Relaxed structures: InBi

Films of InBi with (001) faces were cut to different thicknesses. Each has the bulk's composition, and bare surfaces. The in-plane lattice was held at the bulk's, and all atoms relaxed.

InBi (P4/nmm), relaxed in PBE (Quantum ESPRESSO):
{"group": "P4/nmm", "origin": 2, "cell": {"a": 4.978, "c": 5.01}, "sites": [["Bi", "2c", 0.25, 0.25, 0.6054], ["In", "2a", 0.25, 0.75, 0]]}

The (001) surface of InBi (P4/nmm), 5.0 Å film, relaxed in PBE (Quantum ESPRESSO):
4
Lattice="4.978 0 0 0 4.978 0 0 0 16.9552" pbc="T T F"
Bi 0 2.489 6.603
In 0 0 8.478
In 2.489 2.489 8.478
Bi 2.489 0 10.352

The (001) surface of InBi (P4/nmm), 10.0 Å film, relaxed in PBE (Quantum ESPRESSO):
8
Lattice="4.978 0 0 0 4.978 0 0 0 21.9713" pbc="T T F"
Bi 0 2.489 6.631
In 0 0 8.444
In 2.489 2.489 8.444
Bi 2.489 0 10.41
Bi 0 2.489 11.561
In 0 0 13.528
In 2.489 2.489 13.528
Bi 2.489 0 15.341

The (001) surface of InBi (P4/nmm), 15.0 Å film, relaxed in PBE (Quantum ESPRESSO):
12
Lattice="4.978 0 0 0 4.978 0 0 0 26.9874" pbc="T T F"
Bi 0 2.489 6.615
In 0 0 8.428
In 2.489 2.489 8.428
Bi 2.489 0 10.396
Bi 0 2.489 11.55
In 0 0 13.494
In 2.489 2.489 13.494
Bi 2.489 0 15.438
Bi 0 2.489 16.591
In 0 0 18.559
In 2.489 2.489 18.559
Bi 2.489 0 20.373

The (001) surface of InBi (P4/nmm), 20.1 Å film, relaxed in PBE (Quantum ESPRESSO):
16
Lattice="4.978 0 0 0 4.978 0 0 0 32.0035" pbc="T T F"
Bi 0 2.489 6.575
In 0 0 8.384
In 2.489 2.489 8.384
Bi 2.489 0 10.353
Bi 0 2.489 11.488
In 0 0 13.444
In 2.489 2.489 13.444
Bi 2.489 0 15.37
Bi 0 2.489 16.634
In 0 0 18.56
In 2.489 2.489 18.56
Bi 2.489 0 20.515
Bi 0 2.489 21.65
In 0 0 23.62
In 2.489 2.489 23.62
Bi 2.489 0 25.429
